Cd2TiSnO6 (R3)

This crystal was built from CdSnO3 (R-3) by replacing 50% of the Sn by Ti in an ordered pattern.

VASP relaxed the cell in PBEsol, with PBE PAW potentials (O, Ti_sv, Cd, Sn_d), a 520 eV cutoff, Gaussian smearing of 0.02 eV. That geometry also served for the hybrid HSE03 (VASP). A copy was also relaxed with the machine-learned potential MACE-MPA-0.

Computing times, on virtual CPUs of a shared server
Method | k-points | One run
PBEsol (VASP) | 6×6×6 | 4.5 min on 1 CPU
mBJ (VASP) | 6×6×6 | 8.7 min on 4 CPUs
HSE03 (VASP) | 3×3×3 | 2.7 min on 12 CPUs
MACE-MPA-0 | n/a | under 1 s on 1 CPU
One run is the wall time to compute the 10-atom cell from scratch, at fixed geometry with those k-points, plus any analysis of its bands, orbitals and charges, which differs between methods.

The crystal is trigonal (R3). Its primitive cell in JSON:
{"lattice_angstrom": [[2.6902, 1.5532, 4.9618], [-2.6902, 1.5532, 4.9618], [0.0, -3.1063, 4.9618]], "species": ["O", "O", "O", "O", "O", "O", "Cd", "Cd", "Ti", "Sn"], "fractional": [[0.194, 0.9606, 0.5701], [0.0323, 0.4561, 0.7844], [0.4561, 0.7844, 0.0323], [0.5701, 0.194, 0.9606], [0.9606, 0.5701, 0.194], [0.7844, 0.0323, 0.4561], [0.6358, 0.6358, 0.6358], [0.3659, 0.3659, 0.3659], [0.8493, 0.8493, 0.8493], [0.1514, 0.1514, 0.1514]]}

Property | Method and value
Band gap (eV) | PBEsol gives 2.13, HSE03 gives 3.49
Formation energy (eV/atom) | PBEsol gives −1.917, MACE-MPA-0 gives −1.979
Volume per atom (Å³) | PBEsol gives 12.44, MACE-MPA-0 gives 12.91
Bulk modulus (GPa) | MACE-MPA-0 gives 135

In PBEsol the gap is indirect; the valence edge is mainly O p.

At 0 K, MACE-MPA-0 finds no imaginary vibration in a supercell of 80 atoms. Its PBEsol energy of mixing from CdSnO3 and CdTiO3 in the R-3 structure is +27 meV/atom.